Relaxed structures: EuSeO3Cl

One point defect at a time was put into EuSeO3Cl: O vacancy (2-fold site); Se-on-Cl antisite. The perfect cell has 24 atoms. Its lattice was held, and the atoms relaxed.

EuSeO3Cl (Pnma), spin-polarized, relaxed in PBEsol:
{"group": "Pnma", "cell": {"a": 7.189, "b": 7.095, "c": 8.941}, "sites": [["Cl", "4c", 0.0419, 0.75, 0.6753], ["Eu", "4c", 0.1105, 0.25, 0.0421], ["O", "4c", 0.2437, 0.75, 0.3195], ["O", "8d", 0.1443, 0.5743, 0.0695], ["Se", "4c", 0.2092, 0.25, 0.6344]]}

EuSeO3Cl (Pnma), spin-polarized, relaxed in r2SCAN:
{"group": "Pnma", "cell": {"a": 7.295, "b": 7.111, "c": 8.96}, "sites": [["Cl", "4c", 0.045, 0.75, 0.6787], ["Eu", "4c", 0.1073, 0.25, 0.0405], ["O", "4c", 0.2452, 0.75, 0.3205], ["O", "8d", 0.1439, 0.5751, 0.0737], ["Se", "4c", 0.2122, 0.25, 0.636]]}

A neutral O vacancy (2-fold site) in EuSeO3Cl (Pnma), 24-atom cell, spin-polarized, relaxed in PBEsol:
23
Lattice="0 -7.0945 0 -7.1892 0 0 0 0 -8.941" pbc="T T T"
Eu -0.844 -1.701 -8.599
O -1.026 -4.039 -8.257
O -1.367 -6.518 -8.227
Se -2.238 -5.134 -7.823
O -5.289 -5.264 -7.357
Cl -3.328 -2.234 -7.412
Cl -6.868 -1.555 -6.091
Se -5.602 -5.458 -5.711
O -4.41 -6.627 -5.267
O -4.707 -4.176 -4.975
Eu -4.358 -1.852 -4.864
Eu -2.892 -5.383 -3.854
O -2.488 -3.099 -3.935
O -2.464 -0.58 -3.927
Se -1.457 -1.844 -3.308
Cl -0.277 -5.33 -2.956
O -5.383 -1.651 -2.843
O -1.88 -1.83 -1.672
Cl -3.771 -5.297 -1.318
Se -5.131 -1.68 -1.18
O -6.185 -2.956 -0.67
O -6.223 -0.442 -0.62
Eu -6.4 -5.249 -0.399

A neutral O vacancy (2-fold site) in EuSeO3Cl (Pnma), 24-atom cell, spin-polarized, relaxed in r2SCAN:
23
Lattice="0 -7.1114 0 -7.2945 0 0 0 0 -8.9601" pbc="T T T"
Eu -0.853 -1.741 -8.655
O -1.212 -6.55 -8.228
O -1.029 -4.061 -8.229
Se -2.116 -5.234 -7.696
Cl -3.352 -2.044 -7.413
O -5.376 -5.289 -7.346
Cl -6.963 -1.673 -6.138
Se -5.708 -5.406 -5.71
O -4.589 -6.607 -5.204
O -4.761 -4.147 -5.028
Eu -4.452 -1.825 -4.883
O -2.514 -0.567 -3.967
Eu -2.939 -5.379 -3.897
O -2.569 -3.072 -3.927
Se -1.521 -1.829 -3.342
Cl -0.323 -5.323 -2.93
O -5.483 -1.669 -2.856
O -1.911 -1.791 -1.709
Cl -3.872 -5.386 -1.391
Se -5.229 -1.724 -1.204
O -6.293 -2.989 -0.713
O -6.294 -0.49 -0.631
Eu -6.47 -5.293 -0.386

A neutral Se-on-Cl antisite in EuSeO3Cl (Pnma), 24-atom cell, spin-polarized, relaxed in PBEsol:
24
Lattice="0 -7.0945 0 -7.1892 0 0 0 0 -8.941" pbc="T T T"
Eu -0.797 -1.774 -8.577
O -1.02 -6.564 -8.32
O -1.02 -4.078 -8.32
Se -2.083 -5.321 -7.753
Cl -3.307 -1.774 -7.394
O -5.315 -5.321 -7.26
O -1.778 -5.321 -6.092
Cl -6.891 -1.774 -6.05
Se -5.739 -5.321 -5.619
O -4.719 -6.571 -5.022
O -4.719 -4.071 -5.022
Eu -4.383 -1.774 -4.863
Eu -2.862 -5.321 -4.113
O -2.541 -3.026 -3.873
O -2.541 -0.521 -3.873
Se -1.492 -1.774 -3.291
Se -0.198 -5.321 -2.984
O -5.447 -1.774 -2.876
O -1.838 -1.774 -1.642
Cl -3.845 -5.321 -1.547
Se -5.101 -1.774 -1.226
O -6.151 -3.027 -0.65
O -6.151 -0.52 -0.65
Eu -6.333 -5.321 -0.277

A neutral Se-on-Cl antisite in EuSeO3Cl (Pnma), 24-atom cell, spin-polarized, relaxed in r2SCAN:
24
Lattice="0 -7.1114 0 -7.2945 0 0 0 0 -8.9601" pbc="T T T"
Eu -0.816 -1.778 -8.612
O -1.011 -6.577 -8.252
O -1.011 -4.09 -8.252
Se -2.081 -5.334 -7.725
Cl -3.36 -1.778 -7.412
O -5.293 -5.334 -7.305
O -1.828 -5.334 -6.067
Cl -6.973 -1.778 -6.094
Se -5.78 -5.334 -5.69
O -4.787 -6.581 -5.068
O -4.787 -4.086 -5.068
Eu -4.442 -1.778 -4.886
Eu -2.941 -5.334 -4.1
O -2.578 -3.03 -3.864
O -2.578 -0.526 -3.864
Se -1.552 -1.778 -3.287
Se -0.175 -5.334 -2.963
O -5.537 -1.778 -2.911
O -1.888 -1.778 -1.644
Cl -3.901 -5.334 -1.531
Se -5.231 -1.778 -1.261
O -6.282 -3.028 -0.713
O -6.282 -0.528 -0.713
Eu -6.421 -5.334 -0.24
